Relaxed structures: Ta3Mo

Films of Ta3Mo with (010) faces were cut to different thicknesses. Each has the bulk's composition, and bare surfaces. Indices refer to the conventional cell of the ordered crystal (P21/m). On the cubic axes of the simpler crystal in which Mo and Ta aren't told apart, (010) is of the type {110}. The in-plane lattice was held at the bulk's, and all atoms relaxed.

Ta3Mo (P21/m), relaxed in r2SCAN:
{"group": "P2_1/m", "cell": {"a": 5.41, "b": 4.617, "c": 5.647, "beta": 100.45}, "sites": [["Mo", "2e", 0.3732, 0.25, 0.8086], ["Ta", "2e", 0.109, 0.75, 0.4265], ["Ta", "2e", 0.1409, 0.75, 0.9356], ["Ta", "2e", 0.3794, 0.25, 0.3092]]}

Ta3Mo (P21/m), relaxed in PBEsol:
{"group": "P2_1/m", "cell": {"a": 5.377, "b": 4.584, "c": 5.604, "beta": 100.4}, "sites": [["Mo", "2e", 0.3731, 0.25, 0.8093], ["Ta", "2e", 0.1114, 0.75, 0.4283], ["Ta", "2e", 0.1398, 0.75, 0.9364], ["Ta", "2e", 0.3795, 0.25, 0.3096]]}

The (010) surface of Ta3Mo (P21/m), 4.6 Å film, relaxed in r2SCAN:
8
Lattice="5.647 -0.0024 0 -0.9798 5.3194 0 0 0 15.292" pbc="T T F"
Ta 2.343 4.765 6.52
Ta 1.389 2.021 6.64
Mo 4.19 1.969 6.605
Ta -0.471 4.544 6.613
Ta 5.139 0.773 8.679
Mo 0.477 3.348 8.687
Ta 3.278 3.296 8.652
Ta 2.324 0.552 8.772

The (010) surface of Ta3Mo (P21/m), 4.6 Å film, relaxed in PBEsol:
8
Lattice="5.6041 0 0 -0.9702 5.2894 0 0 0 15.292" pbc="T T F"
Ta 2.325 4.727 6.527
Ta 1.38 2.004 6.636
Mo 4.16 1.958 6.623
Ta -0.472 4.535 6.61
Ta 5.106 0.754 8.682
Mo 0.474 3.331 8.669
Ta 3.254 3.285 8.656
Ta 2.308 0.562 8.765

The (010) surface of Ta3Mo (P21/m), 6.9 Å film, relaxed in r2SCAN:
12
Lattice="5.647 -0.0024 0 -0.9798 5.3194 0 0 0 17.584" pbc="T T F"
Ta 2.347 4.759 6.492
Ta 1.382 2.024 6.587
Mo 4.205 1.985 6.566
Ta -0.476 4.533 6.56
Ta 2.324 0.603 8.792
Ta 5.145 0.722 8.792
Mo 0.461 3.332 8.792
Ta 3.278 3.311 8.792
Ta 1.382 2.024 10.997
Mo 4.205 1.985 11.018
Ta -0.476 4.533 11.024
Ta 2.347 4.759 11.092

The (010) surface of Ta3Mo (P21/m), 6.9 Å film, relaxed in PBEsol:
12
Lattice="5.6041 0 0 -0.9702 5.2894 0 0 0 17.584" pbc="T T F"
Ta 2.325 4.721 6.508
Ta 1.374 2.011 6.595
Mo 4.18 1.977 6.591
Ta -0.476 4.52 6.569
Ta 2.31 0.604 8.792
Ta 5.11 0.716 8.792
Mo 0.458 3.317 8.792
Ta 3.255 3.294 8.792
Ta 1.374 2.011 10.989
Mo 4.18 1.977 10.993
Ta -0.476 4.52 11.015
Ta 2.325 4.721 11.076

The (010) surface of Ta3Mo (P21/m), 9.2 Å film, relaxed in r2SCAN:
16
Lattice="5.647 -0.0024 0 -0.9798 5.3194 0 0 0 19.876" pbc="T T F"
Ta 2.353 4.757 6.498
Ta 1.384 2.021 6.626
Mo 4.2 1.982 6.585
Ta -0.474 4.53 6.588
Ta 2.312 0.596 8.788
Ta 5.144 0.729 8.781
Mo 0.464 3.331 8.79
Ta 3.286 3.304 8.769
Ta 1.382 2.013 11.107
Mo 4.203 1.986 11.086
Ta -0.477 4.588 11.095
Ta 2.355 4.721 11.088
Ta 3.283 3.296 13.25
Ta 5.141 0.787 13.288
Mo 0.467 3.335 13.291
Ta 2.314 0.56 13.378

The (010) surface of Ta3Mo (P21/m), 9.2 Å film, relaxed in PBEsol:
16
Lattice="5.6041 0 0 -0.9702 5.2894 0 0 0 19.876" pbc="T T F"
Ta 2.332 4.718 6.52
Ta 1.374 2.011 6.638
Mo 4.174 1.972 6.614
Ta -0.477 4.517 6.6
Ta 2.301 0.601 8.794
Ta 5.11 0.721 8.789
Mo 0.459 3.314 8.795
Ta 3.26 3.289 8.778
Ta 1.374 2.001 11.098
Mo 4.175 1.975 11.081
Ta -0.476 4.568 11.087
Ta 2.333 4.688 11.082
Ta 3.26 3.279 13.238
Ta 5.11 0.773 13.276
Mo 0.46 3.317 13.262
Ta 2.302 0.571 13.356
